Relaxed structures: Co3NiSi4

In Co3NiSi4, every Ni atom was replaced by Ru, Pd or Pt. Each began in the structure of Co3NiSi4, and the atoms and the lattice relaxed within its symmetry.

Co3PdSi4 (R3), held on the lattice of Co3NiSi4, relaxed in PBEsol (VASP):
{"group": "R3", "cell": {"a": 6.215, "c": 7.649}, "sites": [["Co", "9b", 0.0974, 0.6989, 0.0517], ["Pd", "3a", 0, 0, 0.8539], ["Si", "3a", 0, 0, 0.168], ["Si", "9b", 0.0286, 0.264, 0.6076]]}
